Crystal record: ScAgCoF6 (P321)

The starting structure is that of LiZnInF6 (P321), with Zn replaced by Co, Li replaced by Ag, and In replaced by Sc.

Method
VASP relaxed the atoms and the lattice in PBE+U, with PBE PAW potentials (F, Sc_sv, Co, Ag), a 520 eV cutoff, Gaussian smearing of 0.05 eV, U = 3.32 eV on Co d and 3×3×5 k-points along the computed cell's own vectors. r2SCAN was run once at that geometry, with no U, from the same starting spins. The spins are collinear and spin–orbit coupling is left out, so no moment has an orbital part. An atom's moment is the part within a sphere round it, so the atoms' moments needn't add up to the cell's. In a test, such moments on V to Ni lay typically 0.2 to 0.4 μB from measured ordered moments. In a test, a search of spin orders like the one below ended with antiparallel spins for three in four known antiferromagnets, and with parallel ones for seven in eight ferromagnets.

Computing times, on virtual CPUs of a shared Intel Xeon server
Method | k-points | Work | Runs | Total CPU time
PBE+U (VASP) | 3×3×5 | 1 cell of 27 atoms, relaxed | 3 | 4.9 h
r2SCAN (VASP) | 3×3×5 | 1 cell of 27 atoms, fixed geometry | 1 | 3.4 h
A total includes any relaxation, mostly from another method's geometry, and further runs for band edges, spin states, other properties or references, whose cells and meshes can differ.

The PBE+U formation energy is against the pure elements, each relaxed by the same method but with no U on Co. It includes the fitted corrections of Wang et al. (2021) that the Materials Project uses: −0.462 eV for each F and −1.638 eV for each Co. In a test on known compounds, such values lay typically 0.05 eV per atom from measured enthalpies, and over 0.18 in one case of ten. It doesn't show whether the crystal is stable against other compounds.

Structure
The crystal is trigonal, P321 (No. 150), with a = 9.390 Å, c = 4.995 Å. These and the sites are of the conventional cell, and the computed one has 27 atoms.

Element | Site | Position | Spin moment in PBE+U (μB) | Spin moment in r2SCAN (μB)
F | 6g | 0.1298, 0.5586, 0.2490 | 0.02 | 0.03
F | 6g | 0.0727, 0.2102, 0.2166 | 0.02 | 0.03
F | 6g | 0.4673, 0.1977, 0.2622 | 0.02 | 0.03
Sc | 1a | 0, 0, 0 | 0.01 | 0.01
Sc | 2d | 1/3, 2/3, 0.4955 | 0.02 | 0.02
Co | 3e | 0, 0.3589, 0 | 2.81 | 2.78
Ag | 3f | 0, 0.6967, 1/2 | 0.01 | 0.01

Results
Net spin moment of the 27-atom cell: PBE+U gives 9.00 μB, r2SCAN gives 9.00 μB
Formation energy: PBE+U gives −2.920 eV/atom
Volume: PBE+U gives 14.13 Å³ per atom

In PBE+U the state given has parallel spins, and a gap at the computed k-points. Its spins started with sizes of 4 μB on Co. The crystal was first relaxed from a start with parallel spins, and one other pattern of signs was then tried at that geometry. The first state is the one given. The other had antiparallel spins that don't cancel, with a net moment of 3.00 μB for this cell, and lay within 1 meV per atom of Co of it, above or below. So small a difference leaves the true order open. The relaxation kept the symmetry of the atoms and their starting spins. Any distortions of under 0.02 Å were then averaged out.